Crystal record: BaCdOS (Cmcm)

BaCdOS was built from BaZnOS (Cmcm) by replacing Zn by Cd.

Method
The geometry is from r2SCAN (our DFT code, 500 eV cutoff) under symmetry constraints. Single-point runs followed with the hybrid HSE06@PBE (GPAW). Values from PBEsol (our DFT code) follow a separate relaxation.

Computing times, on virtual CPUs of a shared Intel Xeon (Granite Rapids) server
Method | k-points | One run
r2SCAN (our DFT code) | 7×7×5 | 65 s on 1 CPU
PBEsol (our DFT code) | 7×7×5 | 24 s on 1 CPU
r2SCAN+D3(BJ)-ATM (our DFT code) | 7×7×5 | 47 s on 1 CPU
HSE06@PBE (GPAW) | 4×4×3 | not given
One run is the wall time to compute the 8-atom cell from scratch, at fixed geometry with those k-points, plus any analysis of its bands, orbitals and charges, which differs between methods.

A machine-learned potential finds that this structure, once disturbed, distorts and gains at least 54 meV per atom. The formation energy's elemental references include the S8 molecule.

Structure
data_BaCdOS
_symmetry_space_group_name_H-M 'Cmcm'
_symmetry_Int_Tables_number 63
_cell_length_a 4.138
_cell_length_b 13.332
_cell_length_c 6.318
_cell_angle_alpha 90
_cell_angle_beta 90
_cell_angle_gamma 90
loop_
_atom_site_label
_atom_site_fract_x
_atom_site_fract_y
_atom_site_fract_z
O1 0 0.5 0
S1 0 0.2145 0.75
Cd1 0 0.3858 0.25
Ba1 0 0.0992 0.25

Ba has 4 O at 2.92 Å; Cd has 2 O at 2.19 and 2 S at 2.46 Å.

Stability
At 0 K, r2SCAN finds it unstable, with imaginary vibration at the zone centre (down to 34i cm⁻¹).

Properties
Property | r2SCAN | HSE06@PBE | PBEsol
Band gap (eV) | 2.21 | 2.74 | 1.63
Formation energy (eV/atom) | −1.846 | n/a | −1.653
Volume per atom (Å³) | 21.78 | n/a | 20.96
Harmonic-mean electron mass (m_e) | 0.260 | n/a | 0.230
Harmonic-mean hole mass (m_e) | 0.72 | n/a | 0.62

In r2SCAN the gap is direct; the valence edge is mainly S p and O p; the conduction edge is mainly Cd s and S s.